Relaxed structures: TiSn4S9Se

One point defect at a time was put into TiSn4S9Se: S vacancy (site 5 of 9); S vacancy (site 6 of 9); Sn-on-S antisite (site 9 of 9). The perfect cell has 30 atoms. Its lattice was held, and the atoms relaxed.

TiSn4S9Se (P1), relaxed in rVV10:
30
Lattice="-6.6644 1.8521 0.1878 0 7.4085 0 0.6139 -3.7043 -14.1977" pbc="T T T"
S -1.244 -1.852 -13.917
S -1.244 1.852 -13.917
S -5.684 1.852 -11.478
S -5.684 5.556 -11.478
Sn -0.829 -1.852 -11.327
Sn -0.829 1.852 -11.327
S -2.657 0 -11.047
S -2.657 3.704 -11.047
S -0.495 -1.852 -8.716
S -0.495 1.852 -8.716
Sn -2.324 0 -8.456
Sn -2.324 3.704 -8.456
S -4.154 1.852 -8.181
S -4.154 5.556 -8.181
S -1.982 0 -5.844
S -1.982 3.704 -5.844
Sn -3.823 1.852 -5.586
Sn -3.823 5.556 -5.586
S -5.541 3.704 -5.092
S -5.541 7.408 -5.092
S -3.446 1.852 -2.888
S -3.446 5.557 -2.888
Se -0.282 -0.001 -2.744
Se -0.282 3.703 -2.744
Ti -4.979 3.706 -2.548
Ti -4.979 7.41 -2.548
S -4.847 3.704 -0.157
S -4.847 7.408 -0.157
Sn -0.064 0 -0.089
Sn -0.064 3.704 -0.089

A neutral S vacancy (site 5 of 9) in TiSn4S9Se (P1), 30-atom cell, relaxed in rVV10:
29
Lattice="-6.6644 1.8521 0.1878 0 7.4085 0 0.6139 -3.7043 -14.1977" pbc="T T T"
S -1.384 1.849 -13.854
S -1.361 -1.837 -13.836
S -5.663 1.863 -11.505
S -5.666 5.557 -11.501
Sn -0.772 1.855 -11.383
Sn -0.765 -1.843 -11.332
S -2.577 -0.026 -10.771
S -2.586 3.739 -10.809
S -0.27 -1.858 -8.679
S -0.08 1.884 -8.746
Sn -1.851 0.148 -8.299
Sn -1.899 3.572 -8.321
S -3.866 1.832 -8.121
S -1.831 -0.031 -5.805
S -1.804 3.722 -5.819
Sn -3.658 1.857 -5.453
Sn -3.941 5.552 -5.52
S -5.661 7.559 -5.156
S -5.66 3.544 -5.15
S -3.656 5.564 -2.96
Se -0.542 0.023 -2.774
S -3.627 1.845 -2.848
Ti -5.255 3.661 -2.798
Se -0.536 3.713 -2.83
Ti -5.322 7.355 -2.818
S -5.014 3.704 -0.293
S -5.023 7.417 -0.296
Sn -0.149 0.01 -0.138
Sn -0.134 3.707 -0.147

A neutral S vacancy (site 5 of 9) in TiSn4S9Se (P1), 30-atom cell, relaxed in r2SCAN+D3(BJ):
29
Lattice="-6.7051 1.8134 0.0886 0 7.2535 0 0.4117 -3.6267 -14.0047" pbc="T T T"
S -1.451 -1.8 -13.626
S -1.469 1.803 -13.639
S -5.86 1.818 -11.418
S -5.866 5.442 -11.426
Sn -0.898 -1.808 -11.165
Sn -0.897 1.815 -11.212
S -2.681 3.656 -10.655
S -2.673 -0.023 -10.627
S -0.462 -1.819 -8.551
S -0.241 1.837 -8.635
Sn -1.999 0.153 -8.193
Sn -2.034 3.485 -8.211
S -3.975 1.804 -8.049
S -2.025 -0.02 -5.76
S -1.994 3.635 -5.773
Sn -4.158 5.439 -5.677
Sn -3.792 1.816 -5.435
S -5.788 3.437 -5.202
S -5.794 7.434 -5.205
S -3.794 5.438 -3.16
S -3.746 1.81 -2.918
Ti -5.43 3.638 -2.903
Ti -5.424 7.229 -2.912
Se -0.581 -0.004 -2.666
Se -0.571 3.627 -2.705
S -5.034 3.629 -0.381
S -5.046 7.25 -0.378
Sn -0.071 0.007 -0.112
Sn -0.053 3.621 -0.099

A neutral S vacancy (site 6 of 9) in TiSn4S9Se (P1), 30-atom cell, relaxed in rVV10:
29
Lattice="-6.6644 1.8521 0.1878 0 7.4085 0 0.6139 -3.7043 -14.1977" pbc="T T T"
S -1.264 -1.781 -14.11
S -1.201 1.917 -13.92
Sn -1.052 -1.737 -11.644
S -5.807 5.738 -11.453
S -5.756 1.869 -11.405
Sn -0.87 1.935 -11.321
S -2.754 3.808 -11.053
S -2.66 0.091 -11.047
S -0.419 2.329 -8.77
Sn -2.61 3.489 -8.446
Sn -1.722 -0.168 -8.279
S -4.018 1.483 -8.113
S -3.994 5.526 -8.131
S -1.941 3.646 -5.857
S -1.92 -0.022 -5.556
Sn -3.745 1.787 -5.5
Sn -3.722 5.526 -5.536
S -5.503 3.663 -5.148
S -5.532 7.365 -5.132
S -3.525 5.519 -2.855
S -3.511 1.806 -2.829
Se -0.408 3.731 -2.751
Se -0.36 0.027 -2.73
Ti -5.041 3.524 -2.666
Ti -5.201 7.195 -2.642
S -4.869 3.781 -0.201
S -4.833 7.446 -0.181
Sn -6.65 1.909 0.1
Sn -6.653 5.646 0.128

A neutral S vacancy (site 6 of 9) in TiSn4S9Se (P1), 30-atom cell, relaxed in r2SCAN+D3(BJ):
29
Lattice="-6.7051 1.8134 0.0886 0 7.2535 0 0.4117 -3.6267 -14.0047" pbc="T T T"
S -1.437 -1.747 -13.925
S -1.379 1.888 -13.742
Sn -1.228 -1.686 -11.493
S -6.024 1.838 -11.37
S -6.069 5.62 -11.407
Sn -1.059 1.901 -11.187
S -2.827 0.106 -10.955
S -2.88 3.744 -10.897
S -0.591 2.221 -8.686
Sn -2.706 3.421 -8.341
Sn -1.919 -0.194 -8.239
S -4.096 1.45 -8.039
S -4.131 5.377 -8.036
S -2.057 3.571 -5.819
S -2.034 -0.03 -5.562
Sn -3.819 1.74 -5.474
Sn -3.805 5.409 -5.5
S -5.557 3.58 -5.171
S -5.588 7.208 -5.151
S -3.593 1.781 -2.874
S -3.602 5.411 -2.898
Se -0.367 0.015 -2.679
Ti -5.164 3.475 -2.726
Se -0.4 3.649 -2.69
Ti -5.253 7.095 -2.704
S -4.961 3.696 -0.271
S -4.93 7.294 -0.244
Sn 0.002 0.057 -0.074
Sn -0.009 3.711 -0.061

A neutral Sn-on-S antisite (site 9 of 9) in TiSn4S9Se (P1), 30-atom cell, relaxed in rVV10:
30
Lattice="-6.6644 1.8521 0.1878 0 7.4085 0 0.6139 -3.7043 -14.1977" pbc="T T T"
Sn -5.809 -1.846 -13.786
S -1.054 -1.837 -13.83
S -1.019 1.803 -13.761
S -5.503 1.854 -11.432
Sn -0.721 -1.837 -11.242
Sn -0.684 1.842 -11.117
S -5.568 5.563 -11.127
S -2.549 0.001 -11.026
S -2.546 3.707 -11.044
S -0.473 -1.829 -8.657
S -0.473 1.834 -8.605
Sn -2.338 -0.023 -8.403
Sn -2.325 3.734 -8.424
S -4.143 1.86 -8.259
S -4.13 5.556 -7.982
S -1.93 3.629 -5.874
S -1.95 0.085 -5.848
Sn -3.822 1.859 -5.674
S -5.718 3.655 -5.324
Sn -3.687 5.556 -5.313
S -5.74 7.47 -5.322
S -3.821 1.877 -3.094
Ti -5.669 3.533 -3.028
Ti -5.644 7.623 -3.028
Se -0.488 3.734 -2.85
Se -0.72 0.014 -2.697
Sn -3.053 5.509 -1.903
S -4.689 3.781 -0.732
S -4.669 7.27 -0.734
Sn -6.491 5.516 0.155

A neutral Sn-on-S antisite (site 9 of 9) in TiSn4S9Se (P1), 30-atom cell, relaxed in r2SCAN+D3(BJ):
30
Lattice="-6.7051 1.8134 0.0886 0 7.2535 0 0.4117 -3.6267 -14.0047" pbc="T T T"
Sn -6.133 -1.806 -13.741
S -1.252 -1.784 -13.643
S -1.24 1.771 -13.575
S -5.759 1.815 -11.41
Sn -0.882 -1.796 -11.105
S -5.816 5.448 -11.14
Sn -0.86 1.803 -11.012
S -2.673 -0.004 -10.862
S -2.673 3.635 -10.884
S -0.604 -1.795 -8.567
S -0.615 1.798 -8.524
Sn -2.428 -0.028 -8.301
Sn -2.421 3.658 -8.328
S -4.2 1.817 -8.183
S -4.199 5.439 -7.938
S -2.113 0.044 -5.771
S -2.102 3.583 -5.805
Sn -3.931 1.817 -5.665
S -5.789 3.584 -5.377
S -5.788 7.301 -5.372
Sn -3.879 5.437 -5.3
S -3.884 1.842 -3.158
Ti -5.705 3.483 -3.076
Ti -5.665 7.414 -3.065
Se -0.53 3.659 -2.778
Se -0.67 -0.015 -2.609
Sn -3.158 5.405 -1.952
S -4.795 3.71 -0.778
S -4.767 7.131 -0.767
Sn -6.574 5.42 0.033
